Relaxed structures: ZnSiN2

In ZnSiN2, one Si atom in 7 was replaced by B, Al or Ga. All runs used one cell of 28 atoms, in which the atoms and the lattice relaxed.

B substituting for Si in ZnSiN2 (R3m), 1 in 7, relaxed in PBEsol (Quantum ESPRESSO):
{"group": "R3", "cell": {"a": 7.968, "c": 15.431}, "sites": [["B", "3a", 0, 0, 0.0092], ["N", "3a", 0, 0, 0.1019], ["N", "3a", 0, 0, 0.6325], ["N", "9b", 0.0476, 0.8092, 0.7803], ["N", "9b", 0.0482, 0.8105, 0.2984], ["N", "9b", 0.141, 0.428, 0.1141], ["N", "9b", 0.15, 0.4379, 0.6339], ["Si", "9b", 0.0525, 0.8089, 0.6723], ["Si", "9b", 0.1401, 0.4228, 0.0059], ["Zn", "3a", 0, 0, 0.4988], ["Zn", "9b", 0.0464, 0.8153, 0.1627], ["Zn", "9b", 0.1453, 0.4311, 0.5018]]}

Al substituting for Si in ZnSiN2 (R3m), 1 in 7, relaxed in PBEsol (Quantum ESPRESSO):
{"group": "R3", "cell": {"a": 8.086, "c": 15.522}, "sites": [["Al", "3a", 0, 0, 0.9954], ["N", "3a", 0, 0, 0.3671], ["N", "3a", 0, 0, 0.8797], ["N", "9b", 0.0483, 0.2374, 0.5537], ["N", "9b", 0.0509, 0.254, 0.0357], ["N", "9b", 0.1391, 0.7106, 0.3667], ["N", "9b", 0.144, 0.7141, 0.8861], ["Si", "9b", 0.0437, 0.2373, 0.6615], ["Si", "9b", 0.1455, 0.7165, 0.9941], ["Zn", "3a", 0, 0, 0.502], ["Zn", "9b", 0.0481, 0.2404, 0.1685], ["Zn", "9b", 0.142, 0.7141, 0.5022]]}

Ga substituting for Si in ZnSiN2 (R3m), 1 in 7, relaxed in PBEsol (Quantum ESPRESSO):
{"group": "R3", "cell": {"a": 8.102, "c": 15.55}, "sites": [["Ga", "3a", 0, 0, 0.9929], ["N", "3a", 0, 0, 0.3674], ["N", "3a", 0, 0, 0.8743], ["N", "9b", 0.0486, 0.2375, 0.5542], ["N", "9b", 0.0521, 0.2594, 0.0368], ["N", "9b", 0.1384, 0.7099, 0.3666], ["N", "9b", 0.1443, 0.7143, 0.8865], ["Si", "9b", 0.0429, 0.2365, 0.6619], ["Si", "9b", 0.1459, 0.716, 0.9943], ["Zn", "3a", 0, 0, 0.5026], ["Zn", "9b", 0.0483, 0.2408, 0.1691], ["Zn", "9b", 0.1393, 0.7146, 0.5016]]}
